Relaxed structures: Fe4PtNi

The outermost plane of Fe on both faces of a (110) film of Fe4PtNi was replaced by Co, Cu or Ru. The film has 24 atoms in its cell. They relaxed, at the in-plane lattice that an earlier step gave it.

A (110) film of Fe4PtNi, about 8 Å thick (on the ordered crystal's own axes), spin-polarized, relaxed in PBEsol:
24
Lattice="8.0406 0 0 0 4.2983 0 0 0 19.231" pbc="T T F"
Pt 4.02 0.603 6.448
Fe 2.575 2.72 6.476
Fe 5.465 2.72 6.476
Fe 1.286 0.549 6.577
Fe 6.755 0.549 6.577
Ni 0 2.675 6.641
Ni 0 1.08 8.609
Fe 2.574 1.096 8.557
Fe 5.466 1.096 8.557
Fe 1.293 3.243 8.594
Pt 4.02 3.239 8.552
Fe 6.747 3.243 8.594
Fe 1.293 1.662 10.637
Fe 6.747 1.662 10.637
Ni 0 3.825 10.622
Pt 4.02 1.666 10.679
Fe 2.574 3.809 10.674
Fe 5.466 3.809 10.674
Ni 0 2.23 12.59
Fe 1.286 0.058 12.654
Fe 6.755 0.058 12.654
Pt 4.02 0.003 12.783
Fe 2.575 2.184 12.755
Fe 5.465 2.184 12.755

A (110) film of Fe4PtNi, about 8 Å thick (on the ordered crystal's own axes), spin-polarized, relaxed in r2SCAN:
24
Lattice="8.0406 0 0 0 4.2983 0 0 0 19.231" pbc="T T F"
Pt 4.02 0.704 6.391
Fe 2.604 2.831 6.375
Fe 5.437 2.831 6.375
Fe 1.278 0.671 6.499
Fe 6.762 0.671 6.499
Ni 0 2.793 6.575
Fe 2.588 1.114 8.534
Fe 5.453 1.114 8.534
Pt 4.02 3.248 8.527
Fe 1.294 3.258 8.55
Fe 6.747 3.258 8.55
Ni 0 1.092 8.607
Ni 0 3.813 10.624
Fe 1.294 1.646 10.681
Fe 6.747 1.646 10.681
Pt 4.02 1.657 10.704
Fe 2.588 3.791 10.697
Fe 5.453 3.791 10.697
Ni 0 2.112 12.656
Fe 1.278 4.233 12.732
Fe 6.762 4.233 12.732
Pt 4.02 4.2 12.84
Fe 2.604 2.074 12.856
Fe 5.437 2.074 12.856

A (110) film of Fe4PtNi, about 8 Å thick (on the ordered crystal's own axes), with Co for the outermost Fe, spin-polarized, relaxed in PBEsol:
24
Lattice="8.0406 0 0 0 4.2983 0 0 0 19.336" pbc="T T F"
Pt 4.02 0.478 6.507
Co 1.278 0.389 6.713
Co 6.762 0.389 6.713
Ni 0 2.527 6.73
Co 2.509 2.559 6.66
Co 5.531 2.559 6.66
Ni 0 1.061 8.647
Fe 2.575 1.081 8.584
Fe 5.466 1.081 8.584
Fe 1.288 3.23 8.643
Pt 4.02 3.225 8.602
Fe 6.752 3.23 8.643
Fe 1.288 1.675 10.693
Pt 4.02 1.68 10.734
Fe 6.752 1.675 10.693
Ni 0 3.843 10.69
Fe 2.575 3.824 10.752
Fe 5.466 3.824 10.752
Co 1.278 0.217 12.623
Co 6.762 0.217 12.623
Ni 0 2.378 12.606
Co 2.509 2.345 12.676
Co 5.531 2.345 12.676
Pt 4.02 0.129 12.829

A (110) film of Fe4PtNi, about 8 Å thick (on the ordered crystal's own axes), with Co for the outermost Fe, spin-polarized, relaxed in r2SCAN:
24
Lattice="8.0406 0 0 0 4.2983 0 0 0 19.336" pbc="T T F"
Pt 4.02 0.492 6.454
Co 2.546 2.6 6.592
Co 5.495 2.6 6.592
Co 1.259 0.418 6.673
Co 6.782 0.418 6.673
Ni 0 2.541 6.685
Fe 2.578 1.109 8.548
Fe 5.463 1.109 8.548
Fe 1.288 3.256 8.615
Pt 4.02 3.26 8.618
Fe 6.752 3.256 8.615
Ni 0 1.09 8.65
Fe 1.288 1.648 10.721
Pt 4.02 1.644 10.718
Fe 6.752 1.648 10.721
Ni 0 3.815 10.686
Fe 2.578 3.795 10.788
Fe 5.463 3.795 10.788
Co 1.259 0.189 12.663
Co 6.782 0.189 12.663
Co 2.546 2.305 12.744
Co 5.495 2.305 12.744
Ni 0 2.364 12.651
Pt 4.02 0.114 12.883

A (110) film of Fe4PtNi, about 8 Å thick (on the ordered crystal's own axes), with Cu for the outermost Fe, spin-polarized, relaxed in PBEsol:
24
Lattice="8.0406 0 0 0 4.2983 0 0 0 19.336" pbc="T T F"
Pt 4.02 0.627 6.536
Cu 2.569 2.74 6.521
Cu 5.472 2.74 6.521
Cu 1.279 0.571 6.576
Cu 6.762 0.571 6.576
Ni 0 2.718 6.756
Fe 2.564 1.152 8.599
Fe 5.477 1.152 8.599
Ni 0 1.116 8.699
Fe 1.302 3.29 8.65
Pt 4.02 3.299 8.659
Fe 6.738 3.29 8.65
Ni 0 3.789 10.637
Fe 1.302 1.614 10.686
Pt 4.02 1.606 10.677
Fe 6.738 1.614 10.686
Fe 2.564 3.753 10.737
Fe 5.477 3.753 10.737
Ni 0 2.187 12.58
Cu 1.279 0.036 12.76
Cu 6.762 0.036 12.76
Cu 2.569 2.165 12.815
Cu 5.472 2.165 12.815
Pt 4.02 4.278 12.8

A (110) film of Fe4PtNi, about 8 Å thick (on the ordered crystal's own axes), with Cu for the outermost Fe, spin-polarized, relaxed in r2SCAN:
24
Lattice="8.0406 0 0 0 4.2983 0 0 0 19.336" pbc="T T F"
Cu 1.273 0.604 6.513
Cu 6.767 0.604 6.513
Pt 4.02 0.654 6.47
Cu 2.569 2.771 6.461
Cu 5.471 2.771 6.461
Ni 0 2.754 6.701
Fe 2.581 1.158 8.562
Fe 5.46 1.158 8.562
Fe 1.292 3.296 8.632
Pt 4.02 3.303 8.644
Fe 6.748 3.296 8.632
Ni 0 1.113 8.674
Fe 1.292 1.609 10.704
Pt 4.02 1.602 10.692
Fe 6.748 1.609 10.704
Ni 0 3.792 10.662
Fe 2.581 3.747 10.774
Fe 5.46 3.747 10.774
Ni 0 2.15 12.635
Cu 1.273 0.003 12.823
Cu 6.767 0.003 12.823
Cu 2.569 2.134 12.875
Cu 5.471 2.134 12.875
Pt 4.02 4.251 12.866

A (110) film of Fe4PtNi, about 8 Å thick (on the ordered crystal's own axes), with Ru for the outermost Fe, spin-polarized, relaxed in PBEsol:
24
Lattice="8.0406 0 0 0 4.2983 0 0 0 19.336" pbc="T T F"
Pt 4.02 0.389 6.394
Ru 1.287 0.346 6.603
Ru 6.754 0.346 6.603
Ni 0 2.493 6.603
Ru 2.514 2.502 6.568
Ru 5.526 2.502 6.568
Fe 2.572 1.051 8.597
Fe 5.469 1.051 8.597
Fe 1.276 3.184 8.628
Pt 4.02 3.218 8.62
Fe 6.765 3.184 8.628
Ni 0 1.041 8.676
Fe 1.276 1.721 10.708
Pt 4.02 1.687 10.716
Fe 6.765 1.721 10.708
Ni 0 3.863 10.66
Fe 2.572 3.853 10.739
Fe 5.469 3.853 10.739
Ru 1.287 0.261 12.733
Ru 6.754 0.261 12.733
Ni 0 2.411 12.733
Ru 2.514 2.403 12.768
Ru 5.526 2.403 12.768
Pt 4.02 0.217 12.942

A (110) film of Fe4PtNi, about 8 Å thick (on the ordered crystal's own axes), with Ru for the outermost Fe, spin-polarized, relaxed in r2SCAN (doubtful):
24
Lattice="8.0406 0 0 0 4.2983 0 0 0 19.336" pbc="T T F"
Pt 4.02 0.347 6.256
Ru 1.283 0.32 6.503
Ru 6.757 0.32 6.503
Ru 2.538 2.475 6.512
Ru 5.502 2.475 6.512
Ni 0 2.457 6.592
Ni 0 1.04 8.583
Fe 2.602 1.038 8.563
Fe 5.438 1.038 8.563
Fe 1.276 3.193 8.629
Pt 4.02 3.205 8.572
Fe 6.765 3.193 8.629
Fe 1.276 1.712 10.707
Fe 6.765 1.712 10.707
Pt 4.02 1.699 10.764
Ni 0 3.865 10.753
Fe 2.602 3.866 10.773
Fe 5.438 3.866 10.773
Ni 0 2.448 12.744
Ru 1.283 0.286 12.833
Ru 6.757 0.286 12.833
Ru 2.538 2.43 12.824
Ru 5.502 2.43 12.824
Pt 4.02 0.259 13.08
